Computed properties of Nb3CAs (Cmcm)

Nb3CAs was derived from V3CAs (Cmcm) by replacing V by Nb.

How was it computed?
Our DFT code relaxed the cell in r2SCAN, with our DFT code's soft PAW datasets, plane waves to 500 eV, Gaussian smearing of 0.1 eV. That geometry also served for LDA (VASP). A copy was also relaxed with PBEsol (our DFT code) and the machine-learned potential PET-OMAD-S.

Computing times, on virtual CPUs of a shared AMD EPYC server
Method | k-points | One run
r2SCAN (our DFT code) | 10×10×4 | 93 s on 1 CPU
PBEsol (our DFT code) | 10×10×4 | 60 s on 1 CPU
LDA (VASP) | 10×10×4 | not given
r2SCAN+SOC (our DFT code) | 10×10×4 | 3 min on 2 CPUs
PET-OMAD-S | n/a | under 1 s on 1 CPU
One run is the wall time to compute the 10-atom cell from scratch, at fixed geometry with those k-points, plus any analysis of its bands, orbitals and charges, which differs between methods.

The formation energy's elemental references include diamond-cubic C. The density of states is a broadened average over interpolated bands, and can be 20% or more from the value at the Fermi level itself.

What does the calculation predict?
Property | r2SCAN | PBEsol | PET-OMAD-S | LDA
Formation energy (eV/atom) | −0.699 | −0.669 | −0.671 | n/a
Volume per atom (Å³) | 14.85 | 14.50 | 14.55 | n/a
Bulk modulus (GPa) | 205 | 215 | 186 | n/a
Density of states at E_F (states/eV per atom) | 0.50 | 0.54 | n/a | 0.56
Shear modulus (GPa) | 83 | 83 | 77 | n/a
Debye temperature from elasticity (K) | 432 | 431 | 414 | n/a
Highest phonon at Γ (cm⁻¹) | n/a | 708 | 691 | n/a

It has no band gap in r2SCAN, and the states at the Fermi level are mainly Nb d.

What is known of its stability?
At 0 K, PBEsol finds no imaginary vibration at the zone centre.

Where are the atoms?
{"space_group": "Cmcm (No. 63)", "abc_angstrom": [3.367, 10.764, 8.195], "angles": [90, 90, 90], "sites": [["C", "4a", 0, 0, 0], ["Nb", "4c", 0, 0.055, 0.75], ["Nb", "8f", 0, 0.63, 0.0548], ["As", "4c", 0, 0.2578, 0.25]]}